Relaxed structures: LuAlNb2O8

In LuAlNb2O8, one Nb atom in 6 (6-fold site) was replaced by Ti, Hf or Ta. All runs used one cell of 36 atoms, in which the atoms and the lattice relaxed.

Ti substituting for Nb (6-fold site) in LuAlNb2O8 (P1), 1 in 6, spin-polarized, relaxed in HSE06:
36
Lattice="-1.9718 -3.835 6.4422 4.4144 1.9129 6.535 -6.389 5.751 -0.0975" pbc="T T T"
O -0.845 0.023 0.863
O -5.218 3.831 1.307
Nb -5.523 5.754 1.46
O -2.639 3.808 3.239
O -2.607 -0.024 3.347
O 0.825 -0.01 3.355
Ti -2.911 -0.004 5.015
Nb -2.785 3.794 5.008
Al -5.432 1.943 5.093
Al 1.01 0.005 5.197
O -3.432 1.923 5.18
Al 0.974 3.798 5.227
O -3.357 5.749 5.169
O -5.022 -0.019 5.295
O -4.986 3.839 5.329
O 1.4 1.918 5.404
O -7.339 1.96 5.438
O -0.95 3.78 5.462
O -0.968 0.002 5.603
O -2.871 0.024 7.206
O 0.927 0.012 7.168
O -5.573 1.935 7.201
O -2.81 3.789 7.268
O 0.805 3.798 7.279
Lu -4.912 -0.006 7.602
Nb -1.096 0.003 7.583
Lu -4.867 3.846 7.657
Lu 1.522 1.906 7.829
O -0.769 -1.858 7.956
O -0.769 1.856 7.969
Nb -1.117 3.825 7.993
O -1.037 -0.015 9.736
O -4.547 3.874 9.724
O -1.178 3.849 9.783
Nb 1.636 -1.884 11.583
O 1.009 -0.017 11.772

Ti substituting for Nb (6-fold site) in LuAlNb2O8 (P1), 1 in 6, spin-polarized, relaxed in PBEsol (doubtful: it relaxed to a cell whose proportions differ from the given one's by over 8%):
36
Lattice="-1.9821 -3.8592 6.3822 4.3944 1.9261 6.4617 -6.3766 5.7854 -0.0837" pbc="T T T"
O -5.171 3.855 1.298
Nb -5.506 5.776 1.401
O -2.621 3.872 3.203
O -2.597 0.016 3.304
O 0.82 -0.005 3.306
Ti -2.804 -0.005 5.009
Nb -2.822 3.828 4.986
Al -5.418 1.933 5.059
Al 0.966 3.844 5.128
O -3.408 5.783 5.145
O -5.038 -0.008 5.238
Al 0.928 0.001 5.156
O -3.415 1.944 5.152
O 1.358 1.925 5.344
O -5.011 3.859 5.276
O -7.344 1.953 5.42
O -0.974 -0.005 5.549
O -0.969 3.829 5.469
O -5.53 1.928 7.1
O -2.864 0.001 7.175
O 0.877 0.012 7.172
O 0.847 3.838 7.175
O -2.847 3.871 7.201
O 3.521 1.909 7.302
Lu -4.892 -0.008 7.539
Lu -4.894 3.859 7.577
Nb -1.115 -0.001 7.744
Lu 1.488 1.927 7.743
O -0.78 -1.923 7.818
O -0.785 1.921 7.822
Nb -1.11 3.864 7.85
O -4.549 3.819 9.615
O -1.11 -0.002 9.651
O -1.161 3.861 9.676
Nb 1.58 -1.907 11.469
O 0.992 -0.023 11.614

Ti substituting for Nb (6-fold site) in LuAlNb2O8 (P1), 1 in 6, spin-polarized, relaxed in r2SCAN:
36
Lattice="-1.9767 -3.8451 6.4425 4.4094 1.9163 6.5295 -6.389 5.7647 -0.0935" pbc="T T T"
O -0.856 0.024 0.862
O -5.212 3.84 1.293
Nb -5.521 5.764 1.458
O -2.653 3.818 3.22
O -2.597 -0.027 3.334
O 0.818 -0.022 3.361
Ti -2.897 -0.006 5.017
Nb -2.796 3.803 5.004
Al -5.436 1.945 5.105
Al 0.989 0.001 5.2
O -3.438 1.922 5.179
Al 0.968 3.81 5.215
O -3.37 5.763 5.169
O -5.04 -0.02 5.288
O -5.003 3.847 5.334
O 1.378 1.922 5.391
O -7.339 1.965 5.453
O -0.951 3.788 5.46
O -0.971 -0.001 5.604
O -2.879 0.021 7.213
O 0.926 0.014 7.171
O -5.557 1.938 7.193
O -2.823 3.797 7.264
O 0.815 3.805 7.268
Lu -4.914 -0.009 7.593
Nb -1.1 0.001 7.623
Lu -4.873 3.855 7.654
Lu 1.515 1.912 7.825
O -0.764 -1.871 7.968
O -0.768 1.867 7.987
Nb -1.12 3.838 7.991
O -1.039 -0.018 9.741
O -4.541 3.879 9.709
O -1.19 3.87 9.793
Nb 1.622 -1.891 11.576
O 0.997 -0.016 11.765

Hf substituting for Nb (6-fold site) in LuAlNb2O8 (P1), 1 in 6, spin-polarized, relaxed in HSE06:
36
Lattice="-2.057 -3.8709 6.54 4.316 1.9346 6.5472 -6.3718 5.8041 -0.0087" pbc="T T T"
O -5.125 3.862 1.383
Nb -5.486 5.799 1.483
O -2.559 -0.075 3.282
O 0.865 -0.027 3.292
O -2.645 3.892 3.346
Hf -3.002 -0.006 5.107
Al 1.002 0.002 5.113
Nb -2.86 3.857 5.113
Al -5.523 1.984 5.227
O -0.877 0.004 5.286
O -3.531 2.014 5.269
Al 0.839 3.809 5.337
O -3.428 5.801 5.267
O -5.113 0.008 5.477
O 1.321 1.865 5.473
O -7.407 1.994 5.549
O -5.047 3.934 5.464
O -1.051 3.798 5.627
O -2.814 0.025 7.335
O -5.605 1.955 7.307
O 0.766 3.851 7.348
O 0.594 0.005 7.37
O 3.487 1.868 7.362
O -2.903 3.91 7.412
Lu -4.934 0.003 7.779
Lu 1.418 1.901 7.808
Lu -4.98 3.904 7.761
O -0.901 -1.924 8
O -0.879 1.936 8.083
Nb -1.194 3.878 8.113
Nb -1.207 0.002 8.268
O -4.8 3.889 9.877
O -1.299 3.927 9.913
O -1.367 -0.032 10.041
Nb 1.438 -1.917 11.658
O 0.774 -0.078 11.886

Hf substituting for Nb (6-fold site) in LuAlNb2O8 (P1), 1 in 6, spin-polarized, relaxed in PBEsol (doubtful: it relaxed to a cell whose proportions differ from the given one's by over 8%):
36
Lattice="-2.0522 -3.8722 6.4975 4.3153 1.9373 6.5089 -6.3694 5.8116 -0.0093" pbc="T T T"
O -5.136 3.868 1.37
Nb -5.483 5.807 1.466
O -2.504 -0.068 3.239
O 0.868 -0.008 3.287
O -2.634 3.935 3.323
Hf -2.94 -0.002 5.109
Al 0.925 -0.005 5.132
Nb -2.878 3.873 5.1
Al -5.508 1.966 5.196
O -3.511 2.006 5.225
O -0.922 0 5.328
Al 0.851 3.857 5.294
O -3.463 5.813 5.268
O -5.107 0.004 5.44
O -5.059 3.912 5.422
O 1.298 1.898 5.452
O -7.405 1.973 5.529
O -1.045 3.834 5.618
O -2.856 0.035 7.315
O 0.661 0.002 7.295
O 3.467 1.888 7.327
O -5.585 1.952 7.255
O 0.79 3.866 7.314
O -2.917 3.893 7.36
Lu -4.944 0.011 7.745
Lu 1.41 1.913 7.742
Lu -4.977 3.895 7.713
O -0.885 -1.921 7.909
O -0.846 1.932 8
Nb -1.183 3.882 8.031
Nb -1.193 0 8.157
O -4.796 3.874 9.802
O -1.288 3.912 9.845
O -1.342 -0.027 9.945
Nb 1.429 -1.925 11.598
O 0.793 -0.063 11.797

Hf substituting for Nb (6-fold site) in LuAlNb2O8 (P1), 1 in 6, spin-polarized, relaxed in r2SCAN:
36
Lattice="-2.0623 -3.876 6.5362 4.3091 1.9376 6.538 -6.3717 5.8137 -0.0022" pbc="T T T"
O -5.125 3.869 1.387
Nb -5.485 5.808 1.5
O -2.542 -0.092 3.272
O 0.86 -0.018 3.313
O -2.645 3.919 3.334
Hf -2.987 -0.005 5.114
Al 0.959 0.002 5.146
Nb -2.874 3.867 5.114
Al -5.526 1.98 5.234
O -0.908 0.002 5.303
O -3.529 2.009 5.259
Al 0.838 3.829 5.333
O -3.456 5.813 5.285
O -5.124 0.006 5.476
O 1.296 1.886 5.473
O -7.41 1.986 5.55
O -5.067 3.925 5.46
O -1.05 3.817 5.634
O -2.838 0.034 7.337
O 0.618 0.004 7.323
O -5.598 1.957 7.303
O 0.78 3.86 7.347
O 3.472 1.878 7.362
O -2.918 3.904 7.408
Lu -4.94 0.007 7.778
Lu 1.412 1.906 7.791
Lu -4.985 3.906 7.753
O -0.899 -1.924 7.976
O -0.864 1.935 8.067
Nb -1.195 3.884 8.102
Nb -1.208 0.001 8.245
O -4.826 3.894 9.856
O -1.305 3.924 9.914
O -1.371 -0.03 10.03
Nb 1.42 -1.92 11.645
O 0.769 -0.068 11.874

Ta substituting for Nb (6-fold site) in LuAlNb2O8 (P1), 1 in 6, relaxed in HSE06:
36
Lattice="-2.0008 -3.8573 6.4782 4.3575 1.9289 6.5366 -6.3585 5.7865 -0.0581" pbc="T T T"
O -5.169 3.858 1.366
Nb -5.491 5.788 1.505
O -2.658 0.011 3.292
O -2.673 3.865 3.298
O 0.808 0.001 3.36
Ta -2.826 0.001 5.078
Nb -2.806 3.864 5.065
Al 0.896 0.005 5.213
Al -5.447 1.942 5.151
O -3.395 1.932 5.244
Al 0.913 3.841 5.199
O -3.397 5.785 5.247
O -4.981 -0.001 5.378
O -7.34 1.927 5.429
O 1.362 1.929 5.438
O -4.998 3.859 5.383
O -0.98 0.002 5.522
O -0.98 3.859 5.485
O -5.57 1.928 7.222
O -2.841 -0.003 7.303
O 0.797 0.002 7.295
O -2.831 3.859 7.317
O 0.787 3.857 7.281
O 3.528 1.931 7.371
Lu -4.905 -0.001 7.686
Lu -4.896 3.857 7.681
Lu 1.466 1.932 7.754
O -0.809 -1.93 7.898
O -0.813 1.929 7.898
Nb -1.127 0 8.021
Nb -1.13 3.856 8.039
O -1.186 -0.002 9.822
O -4.673 3.841 9.776
O -1.185 3.858 9.837
Nb 1.551 -1.935 11.599
O 0.964 -0.002 11.769

Ta substituting for Nb (6-fold site) in LuAlNb2O8 (P1), 1 in 6, relaxed in PBEsol (doubtful: it relaxed to a cell whose proportions differ from the given one's by over 8%):
36
Lattice="-1.99 -3.864 6.4454 4.3708 1.9321 6.5148 -6.3608 5.7961 -0.0693" pbc="T T T"
O -5.168 3.864 1.327
Nb -5.489 5.797 1.455
O -2.637 0.008 3.269
O 0.823 0 3.339
O -2.636 3.871 3.275
Ta -2.827 0.001 5.063
Al -5.434 1.941 5.124
Nb -2.811 3.869 5.053
Al 0.915 0.003 5.195
O -3.389 1.933 5.212
Al 0.929 3.852 5.188
O -3.397 5.795 5.215
O -4.98 -0.001 5.344
O -4.994 3.863 5.347
O -7.333 1.93 5.431
O 1.368 1.934 5.412
O -0.973 0 5.519
O -0.972 3.866 5.501
O -5.534 1.931 7.175
O 0.827 3.864 7.244
O -2.851 -0.003 7.268
O 0.83 0.001 7.253
O 3.516 1.932 7.346
O -2.845 3.866 7.281
Lu -4.898 3.864 7.649
Lu -4.904 -0.001 7.655
Lu 1.466 1.934 7.73
O -0.796 -1.933 7.84
O -0.8 1.932 7.838
Nb -1.114 0.001 7.958
Nb -1.116 3.863 7.968
O -4.63 3.849 9.718
O -1.164 0 9.776
O -1.162 3.865 9.784
Nb 1.559 -1.937 11.566
O 0.983 0 11.718

Ta substituting for Nb (6-fold site) in LuAlNb2O8 (P1), 1 in 6, relaxed in r2SCAN:
36
Lattice="-2.0038 -3.8651 6.4824 4.3573 1.9327 6.5387 -6.3613 5.7979 -0.0561" pbc="T T T"
O -5.166 3.866 1.359
Nb -5.49 5.799 1.504
O -2.672 0.008 3.287
O -2.67 3.872 3.289
O 0.813 0.001 3.371
Ta -2.832 0.001 5.081
Nb -2.814 3.87 5.069
Al 0.896 0.005 5.223
Al -5.45 1.942 5.164
O -3.4 1.932 5.247
Al 0.913 3.852 5.213
O -3.409 5.797 5.25
O -4.995 -0.001 5.383
O -7.341 1.929 5.445
O 1.35 1.935 5.44
O -5.012 3.864 5.387
O -0.983 0.001 5.521
O -0.978 3.868 5.501
O -5.555 1.932 7.223
O -2.853 -0.003 7.308
O 0.81 0.002 7.287
O -2.845 3.867 7.324
O 0.806 3.865 7.281
O 3.517 1.934 7.377
Lu -4.909 -0.001 7.692
Lu -4.902 3.865 7.686
Lu 1.462 1.934 7.758
O -0.808 -1.933 7.893
O -0.812 1.933 7.892
Nb -1.129 0 8.027
Nb -1.13 3.864 8.041
O -1.188 -0.001 9.841
O -4.678 3.851 9.77
O -1.185 3.865 9.852
Nb 1.542 -1.937 11.605
O 0.958 0.001 11.777
